Crystal record: Eu4Fe3B6 (R-3m)

The starting structure is that of Y4Fe3B6 (R-3m), with Y replaced by Eu.

Method
VASP relaxed the atoms and the lattice in PBE+U, with PBE PAW potentials (B, Fe_pv, Eu), a 520 eV cutoff, Gaussian smearing of 0.1 eV, U = 6 eV on Eu f and 6×6×6 k-points along the computed cell's own vectors. The spins are collinear and spin–orbit coupling is left out, so no moment has an orbital part. An atom's moment is the part within a sphere round it, so the atoms' moments needn't add up to the cell's. In a test, such moments on V to Ni lay typically 0.2 to 0.4 μB from measured ordered moments. In a test, a search of spin orders like the one below ended with antiparallel spins for three in four known antiferromagnets, and with parallel ones for seven in eight ferromagnets.

Computing times, on virtual CPUs of a shared Intel Xeon server
Method | k-points | Work | Runs | Total CPU time
PBE+U (VASP) | 6×6×6 | 1 cell of 13 atoms, relaxed | 7 | 46 h
A total includes any relaxation, mostly from another method's geometry, and further runs for band edges, spin states, other properties or references, whose cells and meshes can differ.

The PBE+U formation energy is against the pure elements, each relaxed by the same method, and has no fitted corrections. In a test on known compounds, such values lay typically 0.05 eV per atom from measured enthalpies, and over 0.18 in one case of ten. It doesn't show whether the crystal is stable against other compounds.

Structure
The crystal is trigonal, R-3m (No. 166, hexagonal axes), with a = 5.421 Å, c = 22.469 Å. These and the sites are of the conventional cell, and the computed one has 13 atoms.

Element | Site | Position | Spin moment in PBE+U (μB)
B | 18g | 0, 0.3340, 1/2 | −0.04
Fe | 3a | 0, 0, 0 | −2.95
Fe | 6c | 0, 0, 0.1145 | −1.72
Eu | 6c | 0, 0, 0.2611 | 6.77
Eu | 6c | 0, 0, 0.4070 | 6.76

Results
Property | Method and value
Net spin moment of the 13-atom cell | PBE+U gives 22.56 μB
Formation energy | PBE+U gives −0.077 eV/atom
Volume | PBE+U gives 14.66 Å³ per atom

In PBE+U the state given has antiparallel spins that don't cancel, and no gap or one of under 0.1 eV. Its spins started with sizes of 3 μB on Fe and 7 μB on Eu. The crystal was first relaxed from a start with the spin of Eu opposed to those of the 3d metals, and two other patterns of signs were then tried at that geometry. The first state is the one given. The nearest other had antiparallel spins that don't cancel, with a net moment of 29.03 μB for this cell, and lay 51 meV per atom of Eu or Fe above it. An order that wasn't tried may lie lower. The relaxation kept the symmetry of the atoms and their starting spins. Any distortions of under 0.02 Å were then averaged out.